Crystal record: CdHg5Se3S3 (Pm)

This crystal was built from CdHg5Te6 (Pm; itself made from HgTe by substitution) by replacing Te by S, then replacing 50% of the S by Se in an ordered pattern.

Method
Structure relaxed by PBE in a DFT program. Relaxed separately: the machine-learned potential SevenNet-0+D3(BJ).

Computing times, on virtual CPUs of a shared Intel Xeon (Granite Rapids) server
Method | k-points | One run
PBE | 4×6×3 | 2.3 min on 2 CPUs
r2SCAN | 4×6×3 | 3.4 min on 1 CPU
SevenNet-0+D3(BJ) | n/a | under 1 s on 1 CPU
One run is the wall time to compute the 12-atom cell from scratch, at fixed geometry with those k-points, plus any analysis of its bands, orbitals and charges, which differs between methods.

The formation energy's elemental references include the S8 molecule.

Properties
Method | Formation energy (eV/atom) | Volume per atom (Å³) | Bulk modulus (GPa)
PBE | −0.253 | 28.59 | n/a
SevenNet-0+D3(BJ) | −0.259 | 27.64 | 51

It has no band gap in PBE.

Stability
At 0 K, SevenNet-0+D3(BJ) finds no imaginary vibration in a supercell of 24 atoms. Its PBE energy of mixing from CdHg5S6 and CdHg5Se6 in the Pm structure is +5 meV/atom.

Structure
The crystal is monoclinic (Pm). Its primitive cell in extended XYZ format, in Å:
12
Lattice="0 7.491 0.009 4.3251 0 0 0 -0.0043 -10.5873" pbc="T T T"
Cd 2.163 6.181 -3.559
Se 0 7.475 -2.658
Se 0 2.492 -6.176
Se 0 4.99 -9.687
S 2.163 1.241 -9.712
S 2.163 3.76 -2.646
S 2.163 6.245 -6.145
Hg 0 0.049 -10.562
Hg 2.163 1.184 -7.108
Hg 0 2.554 -3.483
Hg 2.163 3.688 -0.036
Hg 0 5.058 -6.993

Cd has 2 S at 2.59 and 2 Se at 2.68 Å; Hg has 2 S at 2.60 to 2.61 and 2 Se at 2.69 to 2.70 Å.